Relaxed structures: Pb2TiNbO6

Hydrostatic pressure was applied to Pb2TiNbO6. The atoms and the lattice relaxed at each pressure.

Pb2TiNbO6 (P4/mmm), at 2.5 GPa, relaxed in PBEsol (VASP):
{"group": "P4/mmm", "cell": {"a": 3.967, "c": 7.927}, "sites": [["Nb", "1c", 0.5, 0.5, 0], ["O", "2e", 0, 0.5, 0.5], ["O", "2f", 0, 0.5, 0], ["O", "2h", 0.5, 0.5, 0.2524], ["Pb", "2g", 0, 0, 0.268], ["Ti", "1d", 0.5, 0.5, 0.5]]}

Pb2TiNbO6 (P4/mmm), at 5 GPa, relaxed in PBEsol (VASP):
{"group": "P4/mmm", "cell": {"a": 3.952, "c": 7.894}, "sites": [["Nb", "1c", 0.5, 0.5, 0], ["O", "2e", 0, 0.5, 0.5], ["O", "2f", 0, 0.5, 0], ["O", "2h", 0.5, 0.5, 0.2526], ["Pb", "2g", 0, 0, 0.2677], ["Ti", "1d", 0.5, 0.5, 0.5]]}

Pb2TiNbO6 (P4/mmm), at 10 GPa, relaxed in PBEsol (VASP):
{"group": "P4/mmm", "cell": {"a": 3.923, "c": 7.834}, "sites": [["Nb", "1c", 0.5, 0.5, 0], ["O", "2e", 0, 0.5, 0.5], ["O", "2f", 0, 0.5, 0], ["O", "2h", 0.5, 0.5, 0.2529], ["Pb", "2g", 0, 0, 0.267], ["Ti", "1d", 0.5, 0.5, 0.5]]}
